Orthorhombic Mo3ReS6Te2 from first principles

The starting structure is that of MoS2 (P6_3/mmc), with 1/4 of the S replaced by Te and 1/4 of the Mo replaced by Re in one ordered arrangement.

Method
We optimised the atoms and lattice with plane-wave r2SCAN+D3(BJ) in our DFT code, keeping the symmetry. For comparison we relaxed it with rVV10 (our DFT code) and the hybrid HSE06+D3(BJ) (our DFT code).

Computing times, on virtual CPUs of a shared AMD EPYC server
Method | k-points | One run
r2SCAN+D3(BJ) (our DFT code) | 10×3×6 | 2 min on 1 CPU
r2SCAN+D3(BJ) (VASP) | 10×3×6 | not given
rVV10 (our DFT code) | 10×3×6 | 89 s on 1 CPU
r2SCAN+rVV10 (VASP) | 10×3×6 | not given
HSE06+D3(BJ) (our DFT code) | 10×3×6 | 92 s on 8 CPUs
PBEsol+DMFT (w2dynamics) | 12×6×4 | not given
One run is the wall time to compute the 12-atom cell from scratch, at fixed geometry with those k-points, plus any analysis of its bands, orbitals and charges, which differs between methods. DMFT's k-points and times are for primitive cells, which can have fewer atoms, and one run covers its bands and all the iterations of its loop.

The formation energy's elemental references include the S8 molecule. HSE06+D3(BJ) (our DFT code): In tests on layered crystals, this functional made a layer's own lattice about 1% too small, and put the layers about 3% too close. HSE06+D3(BJ) tends to make a metal's bands too wide and its moments too large, so a GGA is often nearer to measurement. The density of states is a broadened average over interpolated bands, and can be 20% or more from the value at the Fermi level itself.

Structure
data_Mo3ReS6Te2
_symmetry_space_group_name_H-M 'Pmm2'
_symmetry_Int_Tables_number 25
_cell_length_a 3.219
_cell_length_b 12.935
_cell_length_c 5.662
_cell_angle_alpha 90
_cell_angle_beta 90
_cell_angle_gamma 90
loop_
_atom_site_label
_atom_site_fract_x
_atom_site_fract_y
_atom_site_fract_z
S1 0.5 0.1181 0.3345
S2 0.5 0.3736 0.6687
S3 0 0.1185 0.8333
Mo1 0 0 0.1661
Mo2 0.5 0 0.6667
Mo3 0 0.5 0.7989
Te1 0 0.3608 0.1622
Re1 0.5 0.5 0.3707

Properties
Property | r2SCAN+D3(BJ) | rVV10 | HSE06+D3(BJ)
Formation energy (eV/atom) | −0.734 | −0.638 | −0.752
Bulk modulus (GPa) | n/a | 48 | n/a
Density of states within 0.4 eV of E_F (states/eV per atom) | 0.25 | 0.30 | 0.18
Shear modulus (GPa) | n/a | 30 | n/a

Stability
At 0 K, rVV10 finds no imaginary vibration at the zone centre.